Crystal record: Zr3VO8 (Pm-3m)

This crystal was built from CeO2 (Fm-3m) by replacing 75% of the Ce by Zr in an ordered pattern, then replacing Ce by V.

How was it computed?
The DFT code relaxed the cell in PBEsol, with the DFT code's soft PAW datasets, plane waves to 420 eV, Gaussian smearing of 0.1 eV. A copy was also relaxed with the machine-learned potential CHGNet 0.3.0.

Computing times, on virtual CPUs of a shared Intel Xeon (Granite Rapids) server
Method | k-points | One run
PBEsol | 6×6×6 | 70 s on 1 CPU
r2SCAN | 6×6×6 | 97 s on 2 CPUs
HSE06+D3(BJ) | 4×4×4 | 2.1 min on 2 CPUs
CHGNet 0.3.0 | n/a | under 1 s on 1 CPU
One run is the wall time to compute the 12-atom cell from scratch, at fixed geometry with those k-points, plus any analysis of its bands, orbitals and charges, which differs between methods.

A machine-learned potential finds that this structure, once disturbed, distorts and gains at least 100 meV per atom. The density of states is a broadened average over interpolated bands, and can be 20% or more from the value at the Fermi level itself. Bulk Zr3VO8 was computed with parallel spins. At its relaxed geometry under PBEsol, the lower of two antiparallel starts ends about 20 meV per magnetic atom higher, and no other order was tried.

What does the calculation predict?
Property | Method and value
Formation energy (eV/atom) | PBEsol gives −3.068
Spin moment per atom (μB) | PBEsol gives 0.08
Volume per atom (Å³) | PBEsol gives 10.33, CHGNet 0.3.0 gives 11.02
Bulk modulus (GPa) | PBEsol gives 255, CHGNet 0.3.0 gives 282
Density of states within 0.4 eV of E_F (states/eV per atom) | PBEsol gives 0.21
Shear modulus (GPa) | PBEsol gives 95, CHGNet 0.3.0 gives 74
Debye temperature from elasticity (K) | PBEsol gives 606, CHGNet 0.3.0 gives 544

It has no band gap in PBEsol, and the states at the Fermi level are mainly V d.

What is known of its stability?
At 0 K, PBEsol finds it unstable, with imaginary vibration at the zone centre (down to 347i cm⁻¹).

Where are the atoms?
{"space_group": "Pm-3m (No. 221)", "abc_angstrom": [4.985, 4.985, 4.985], "angles": [90, 90, 90], "sites": [["O", "8g", 0.2556, 0.2556, 0.2556], ["Zr", "3d", 0, 0, 0.5], ["V", "1b", 0.5, 0.5, 0.5]]}